Relaxed structures: MgSnO2

Hydrostatic pressure was applied to MgSnO2. The atoms and the lattice relaxed at each pressure.

MgSnO2 (Pm), unstable to distortion according to a learned potential, relaxed in PBE+D3(BJ) (VASP):
{"group": "Pm", "cell": {"a": 4.934, "b": 3.5, "c": 11.009, "beta": 90.72}, "sites": [["Mg", "1a", 0.0732, 0, 0.8167], ["Mg", "1a", 0.7372, 0, 0.1439], ["Mg", "1b", 0.7187, 0.5, 0.3459], ["O", "1a", 0.2939, 0, 0.6586], ["O", "1a", 0.5419, 0, 0.3051], ["O", "1a", 0.9728, 0, 0.9949], ["O", "1b", 0.2503, 0.5, 0.8468], ["O", "1b", 0.4947, 0.5, 0.4973], ["O", "1b", 0.9116, 0.5, 0.1898], ["Sn", "1a", 0.2502, 0, 0.4493], ["Sn", "1b", 0.2169, 0.5, 0.0512], ["Sn", "1b", 0.5385, 0.5, 0.7006]]}

MgSnO2 (Pm), unstable to distortion according to a learned potential, relaxed in r2SCAN+D3(BJ) (GPAW):
{"group": "Pm", "cell": {"a": 4.957, "b": 3.458, "c": 10.967, "beta": 90.52}, "sites": [["Mg", "1a", 0.0628, 0, 0.1857], ["Mg", "1a", 0.7258, 0, 0.857], ["Mg", "1b", 0.7358, 0.5, 0.6513], ["O", "1a", 0.2996, 0, 0.3413], ["O", "1a", 0.5524, 0, 0.6896], ["O", "1a", 0.973, 0, 0.0057], ["O", "1b", 0.243, 0.5, 0.1554], ["O", "1b", 0.4972, 0.5, 0.5004], ["O", "1b", 0.9072, 0.5, 0.814], ["Sn", "1a", 0.2638, 0, 0.5482], ["Sn", "1b", 0.2068, 0.5, 0.9522], ["Sn", "1b", 0.5324, 0.5, 0.2991]]}

MgSnO2 (Pm), at 2.5 GPa, relaxed in PBE+D3(BJ) (VASP):
{"group": "Pm", "cell": {"a": 4.82, "b": 3.423, "c": 10.892, "beta": 92.42}, "sites": [["Mg", "1a", 0.0663, 0, 0.8152], ["Mg", "1a", 0.7347, 0, 0.1428], ["Mg", "1b", 0.7229, 0.5, 0.3471], ["O", "1a", 0.2854, 0, 0.6572], ["O", "1a", 0.5323, 0, 0.3017], ["O", "1a", 0.9655, 0, 0.9934], ["O", "1b", 0.2597, 0.5, 0.8491], ["O", "1b", 0.5012, 0.5, 0.498], ["O", "1b", 0.923, 0.5, 0.1936], ["Sn", "1a", 0.2442, 0, 0.4459], ["Sn", "1b", 0.2228, 0.5, 0.0533], ["Sn", "1b", 0.5421, 0.5, 0.7029]]}

MgSnO2 (Pm), at 5 GPa, relaxed in PBE+D3(BJ) (VASP):
{"group": "Pm", "cell": {"a": 4.749, "b": 3.366, "c": 10.793, "beta": 93.62}, "sites": [["Mg", "1a", 0.0632, 0, 0.8143], ["Mg", "1a", 0.734, 0, 0.142], ["Mg", "1b", 0.7238, 0.5, 0.3478], ["O", "1a", 0.2793, 0, 0.6561], ["O", "1a", 0.5246, 0, 0.2988], ["O", "1a", 0.9604, 0, 0.9923], ["O", "1b", 0.2673, 0.5, 0.8509], ["O", "1b", 0.5056, 0.5, 0.4984], ["O", "1b", 0.9308, 0.5, 0.1965], ["Sn", "1a", 0.2393, 0, 0.4434], ["Sn", "1b", 0.2268, 0.5, 0.0551], ["Sn", "1b", 0.5449, 0.5, 0.7044]]}

MgSnO2 (Pm), at 7.5 GPa, relaxed in PBE+D3(BJ) (VASP):
{"group": "Pm", "cell": {"a": 4.696, "b": 3.321, "c": 10.706, "beta": 94.56}, "sites": [["Mg", "1a", 0.062, 0, 0.8136], ["Mg", "1a", 0.7336, 0, 0.1413], ["Mg", "1b", 0.7234, 0.5, 0.3482], ["O", "1a", 0.2746, 0, 0.6552], ["O", "1a", 0.5181, 0, 0.2964], ["O", "1a", 0.9562, 0, 0.9912], ["O", "1b", 0.2741, 0.5, 0.8525], ["O", "1b", 0.5089, 0.5, 0.4989], ["O", "1b", 0.9366, 0.5, 0.1989], ["Sn", "1a", 0.2351, 0, 0.4417], ["Sn", "1b", 0.2297, 0.5, 0.0566], ["Sn", "1b", 0.5477, 0.5, 0.7055]]}

MgSnO2 (Pm), at 7.5 GPa, relaxed in r2SCAN+D3(BJ) (GPAW):
{"group": "Pm", "cell": {"a": 4.715, "b": 3.289, "c": 10.705, "beta": 92.98}, "sites": [["Mg", "1a", 0.052, 0, 0.8118], ["Mg", "1a", 0.7229, 0, 0.1409], ["Mg", "1b", 0.7399, 0.5, 0.3507], ["O", "1a", 0.2803, 0, 0.6557], ["O", "1a", 0.5293, 0, 0.3024], ["O", "1a", 0.9586, 0, 0.9915], ["O", "1b", 0.2652, 0.5, 0.8499], ["O", "1b", 0.5098, 0.5, 0.5007], ["O", "1b", 0.932, 0.5, 0.1944], ["Sn", "1a", 0.2485, 0, 0.4447], ["Sn", "1b", 0.2206, 0.5, 0.0527], ["Sn", "1b", 0.5409, 0.5, 0.7047]]}
